AgGaSeTe (P4/mmm)

This crystal was built from InGaSeTe (P4/mmm; itself made from InTe by substitution) by replacing In by Ag.

How was it computed?
PBE: plane-wave DFT (VASP), gave the structure
PET-OMAD-S: machine-learned potential, relaxed for itself
r2SCAN: meta-GGA DFT (our DFT code), relaxed for itself

Computing times, on virtual CPUs of a shared Intel Xeon (Granite Rapids) server
Method | k-points | One run
PBE (VASP) | 8×8×6 | not given
r2SCAN (our DFT code) | 8×8×6 | 53 s on 1 CPU
PET-OMAD-S | n/a | under 1 s on 1 CPU
One run is the wall time to compute the 4-atom cell from scratch, at fixed geometry with those k-points, plus any analysis of its bands, orbitals and charges, which differs between methods.

A machine-learned potential finds that this structure, once disturbed, distorts and gains at least 31 meV per atom. The density of states is a broadened average over interpolated bands, and can be 20% or more from the value at the Fermi level itself. The Fermi velocity is from interpolated bands, which at times puts it 10 to 20% too low.

What does the calculation predict?
Property | Method and value
Formation energy (eV/atom) | PBE gives −0.163, PET-OMAD-S gives −0.160, r2SCAN gives −0.187
Volume per atom (Å³) | PBE gives 23.30, PET-OMAD-S gives 21.99, r2SCAN gives 22.74
Bulk modulus (GPa) | PET-OMAD-S gives 71
Density of states at E_F (states/eV per atom) | PBE gives 0.43, r2SCAN gives 0.40
Highest phonon at Γ (cm⁻¹) | PBE gives 149, PET-OMAD-S gives 165
Mean Fermi velocity (10⁵ m/s) | PBE gives 7.9, r2SCAN gives 8.4

It has no band gap in PBE.

What is known of its stability?
At 0 K, PBE finds it unstable, with imaginary vibration at the zone centre (down to 69i cm⁻¹).

Where are the atoms?
The crystal is tetragonal (P4/mmm). Its primitive cell in fractional coordinates:
a, b, c = 4.038, 4.038, 5.717 Å; α, β, γ = 90°, 90°, 90°
Ga 0.5 0.5 0.5
Se 0 0 0.5
Ag 0 0 0
Te 0.5 0.5 0